Computed properties of Ge3Si11 (I-4m2)

Ge3Si11 was derived from Sn3Si11 (I-4m2; itself made from Si by substitution) by replacing Sn by Ge.

The geometry is from r2SCAN (our DFT code, 500 eV cutoff) under symmetry constraints. Single-point runs followed with G0W0@r2SCAN (VASP).

Computing times, on virtual CPUs of a shared AMD EPYC server
Method | k-points | One run
r2SCAN (our DFT code) | 8×8×8 | 2.6 min on 1 CPU
HSE06 (our DFT code) | 8×8×8 | 99 s on 16 CPUs
G0W0@r2SCAN (VASP) | 3×3×3 | not given
evGW0@PBEsol (VASP) | 2×2×2 | not given
One run is the wall time to compute the 14-atom cell from scratch, at fixed geometry with those k-points, plus any analysis of its bands, orbitals and charges, which differs between methods.

The G0W0@r2SCAN gap is rough, as its basis and k-mesh aren't fully converged. For the thermal conductivity, force constants were fitted to randomly displaced supercells, with k-meshes of their own, for the phonons' Boltzmann equation with three-phonon, four-phonon and isotope scattering. The crystal is perfect, ordered and at its 0 K volume, and conduction and scattering by electrons are left out. With r2SCAN or PBEsol, half of about 90 measured crystals came within a fifth and nine in ten within a factor of 2, not counting the softest and most anharmonic, for which no value is given. A random alloy can conduct several times less than an ordered one, and tens of times less if its masses differ widely. A learned potential lacks long-range dipole forces, and is typically 10 to 25% from DFT.

Property | Method and value
Band gap (eV) | r2SCAN gives 0.68, G0W0@r2SCAN gives 1.07
Formation energy (eV/atom) | r2SCAN gives 0.007
Volume per atom (Å³) | r2SCAN gives 20.64
Mean lattice thermal conductivity at 300 K (W/(m K)) | r2SCAN gives 53.4

In r2SCAN the gap is nearly direct; the valence edge is mainly Si p and Ge p; the conduction edge is mainly Si p and Si s. The self-consistent evGW0@PBEsol in the program VASP gives a band gap of 0.79 eV. SOGGA typically makes a semiconductor's gap 1.2 eV too narrow. SOGGA in the program VASP disagrees on the band gap, giving 0.33 eV. PBEsol in our DFT code disagrees on the band gap, giving 0.38 eV.

At 0 K, r2SCAN finds no imaginary vibration at the zone centre.

Tetragonal, I-4m2 (No. 119), with a = 3.880 Å, c = 38.388 Å
Si 4e (0, 0, 0.2135), 4f (1/2, 0, 0.1786), 4f (0, 1/2, 0.1056), 4f (1/2, 0, 0.0352), 4e (0, 0, 0.0705), 2b (0, 0, 1/2)
Ge 2c (0, 1/2, 1/4), 4e (0, 0, 0.3579)